Relaxed structures: Ag2HgGeSe3Te

In Ag2HgGeSe3Te, a fraction x of the Ag atoms was replaced by Cu. Every composition used one cell of 8 atoms with 2 of these sites, and the atoms and the lattice relaxed.

Ag2HgGeSe3Te (Cm), relaxed in optPBE-vdW (VASP):
{"group": "Cm", "cell": {"a": 8.798, "b": 8.634, "c": 7.475, "beta": 124.75}, "sites": [["Ag", "4b", 0.4841, 0.271, 0.0011], ["Ge", "2a", 0.0271, 0, 0.5209], ["Hg", "2a", 0.0269, 0.5, 0.5116], ["Se", "2a", 0.1381, 0, 0.2891], ["Se", "4b", 0.1225, 0.2272, 0.7581], ["Te", "2a", 0.1597, 0.5, 0.2428]]}

Ag2HgGeSe3Te (Cm), relaxed in HISS (our DFT code):
{"group": "Cm", "cell": {"a": 8.527, "b": 8.377, "c": 7.475, "beta": 124.05}, "sites": [["Ag", "4b", 0.4957, 0.2677, 0.9999], ["Ge", "2a", 0.0233, 0, 0.5221], ["Hg", "2a", 0.0098, 0.5, 0.5092], ["Se", "2a", 0.131, 0, 0.2922], ["Se", "4b", 0.1249, 0.2272, 0.7492], ["Te", "2a", 0.1596, 0.5, 0.2613]]}

Ag2HgGeSe3Te (Cm), relaxed in LDA (SIESTA):
{"group": "Cm", "cell": {"a": 8.555, "b": 8.372, "c": 7.29, "beta": 124.64}, "sites": [["Ag", "4b", 0.4789, 0.2762, 0.0009], ["Ge", "2a", 0.0263, 0, 0.5157], ["Hg", "2a", 0.0386, 0.5, 0.5204], ["Se", "2a", 0.1495, 0, 0.2904], ["Se", "4b", 0.1189, 0.2308, 0.7607], ["Te", "2a", 0.1546, 0.5, 0.2333]]}

CuAgHgGeSe3Te (P1), relaxed in PBEsol (our DFT code):
8
Lattice="4.2509 -4.2234 0.0201 4.2238 4.1958 -0.012 -4.1621 -0.0094 5.7049" pbc="T T T"
Cu 4.276 -2.244 0.013
Ag 4.282 2.231 -0.004
Se 2.274 -2.299 1.301
Se 2.006 2.247 1.267
Ge 6.278 -0.034 2.744
Hg 2.113 -0.014 2.764
Se 4.376 0.093 4.223
Te -0.159 -0.129 4.368

CuAgHgGeSe3Te (P1), relaxed in optPBE-vdW (VASP):
8
Lattice="4.3767 -4.3492 0.0231 4.3455 4.3173 -0.0127 -4.2823 -0.0102 5.8192" pbc="T T T"
Cu 4.413 -2.304 0.015
Se 2.348 -2.396 1.334
Se 2.067 2.326 1.304
Hg 2.152 -0.031 2.836
Ge 6.463 -0.043 2.795
Se 4.524 0.103 4.29
Te -0.19 -0.132 4.46
Ag 0.133 2.295 5.806

CuAgHgGeSe3Te (P1), relaxed in HSE06 (our DFT code):
8
Lattice="4.277 -4.2337 0.0184 4.2504 4.2066 -0.0134 -4.1902 -0.0089 5.8504" pbc="T T T"
Cu 4.291 -2.248 0.012
Se 2.27 -2.327 1.379
Se 2.011 2.274 1.355
Ge 6.329 -0.033 2.8
Hg 2.14 -0.018 2.864
Se 4.444 0.091 4.265
Te -0.175 -0.124 4.42
Ag 0.098 2.229 5.844

CuAgHgGeSe3Te (P1), relaxed in HISS (our DFT code):
8
Lattice="4.249 -4.2 0.017 4.2217 4.1723 -0.0151 -4.1644 -0.0085 5.8496" pbc="T T T"
Cu 4.259 -2.23 0.009
Ag 4.255 2.224 -0.003
Se 2.253 -2.312 1.392
Se 1.995 2.257 1.369
Ge 6.287 -0.034 2.797
Hg 2.129 -0.021 2.862
Se 4.418 0.089 4.244
Te -0.175 -0.121 4.402

CuAgHgGeSe3Te (P1), relaxed in LDA (SIESTA):
8
Lattice="4.2618 -4.2246 0.0226 4.2211 4.1833 -0.0201 -4.1699 -0.0099 5.7187" pbc="T T T"
Ag 4.329 2.273 0.01
Se 2.31 -2.313 1.308
Se 2.042 2.216 1.262
Hg 2.044 -0.043 2.728
Ge 6.27 -0.063 2.77
Se 4.317 0.081 4.199
Te -0.173 -0.109 4.414
Cu 0.151 -2.263 5.72

Cu2HgGeSe3Te (Cm), relaxed in HSE06 (our DFT code):
{"group": "Cm", "cell": {"a": 8.374, "b": 8.316, "c": 7.018, "beta": 125.88}, "sites": [["Cu", "4b", 0.4987, 0.2644, 0.0002], ["Ge", "2a", 0.0224, 0, 0.521], ["Hg", "2a", 0.0073, 0.5, 0.5141], ["Se", "2a", 0.1126, 0, 0.254], ["Se", "4b", 0.1419, 0.2283, 0.7799], ["Te", "2a", 0.1412, 0.5, 0.2336]]}

Cu2HgGeSe3Te (Cm), relaxed in HISS (our DFT code):
{"group": "Cm", "cell": {"a": 8.326, "b": 8.258, "c": 6.995, "beta": 125.8}, "sites": [["Cu", "4b", 0.499, 0.2645, 0], ["Ge", "2a", 0.0222, 0, 0.521], ["Hg", "2a", 0.0069, 0.5, 0.5138], ["Se", "2a", 0.1135, 0, 0.2572], ["Se", "4b", 0.1408, 0.2279, 0.7772], ["Te", "2a", 0.1427, 0.5, 0.2364]]}

Cu2HgGeSe3Te (Cm), relaxed in LDA (SIESTA):
{"group": "Cm", "cell": {"a": 8.303, "b": 8.287, "c": 6.945, "beta": 126.09}, "sites": [["Cu", "4b", 0.4969, 0.2646, 0.9998], ["Ge", "2a", 0.0217, 0, 0.5166], ["Hg", "2a", 0.0134, 0.5, 0.5231], ["Se", "2a", 0.1146, 0, 0.2428], ["Se", "4b", 0.1443, 0.2319, 0.7883], ["Te", "2a", 0.1326, 0.5, 0.2242]]}
